Relaxed structures: Rb2Pd3Se4

A uniaxial stress strained Rb2Pd3Se4 along [010]. Positive strain is tensile. Indices refer to the conventional cell of the ordered crystal (Fddd). The atoms and the rest of the lattice relaxed, so that the only stress is the imposed one.

Rb2Pd3Se4 (Fddd), -1% uniaxial strain along [010], relaxed in PBEsol (VASP):
{"group": "Fddd", "origin": 2, "cell": {"a": 6.377, "b": 10.968, "c": 27.035}, "sites": [["Pd", "8b", 0.125, 0.125, 0.625], ["Pd", "16g", 0.125, 0.125, 0.3755], ["Rb", "16g", 0.125, 0.125, 0.0507], ["Se", "32h", 0.1218, 0.2922, 0.5647]]}

Rb2Pd3Se4 (Fddd), +1% uniaxial strain along [010], relaxed in PBEsol (VASP):
{"group": "Fddd", "origin": 2, "cell": {"a": 6.314, "b": 11.19, "c": 26.935}, "sites": [["Pd", "8a", 0.125, 0.125, 0.125], ["Pd", "16g", 0.125, 0.125, 0.3745], ["Rb", "16g", 0.125, 0.125, 0.5507], ["Se", "32h", 0.1218, 0.29, 0.0648]]}

Rb2Pd3Se4 (Fddd), +2% uniaxial strain along [010], relaxed in PBEsol (VASP):
{"group": "Fddd", "origin": 2, "cell": {"a": 6.282, "b": 11.3, "c": 26.891}, "sites": [["Pd", "8a", 0.125, 0.125, 0.125], ["Pd", "16g", 0.125, 0.125, 0.3744], ["Rb", "16g", 0.125, 0.125, 0.5507], ["Se", "32h", 0.1218, 0.2889, 0.0649]]}

Rb2Pd3Se4 (Fddd), +2% uniaxial strain along [010], other dimensions held, relaxed in PBEsol (VASP):
{"group": "Fddd", "origin": 2, "cell": {"a": 6.346, "b": 11.3, "c": 26.974}, "sites": [["Pd", "8b", 0.125, 0.125, 0.625], ["Pd", "16g", 0.125, 0.125, 0.3756], ["Rb", "16g", 0.125, 0.125, 0.0507], ["Se", "32h", 0.1217, 0.2897, 0.5654]]}
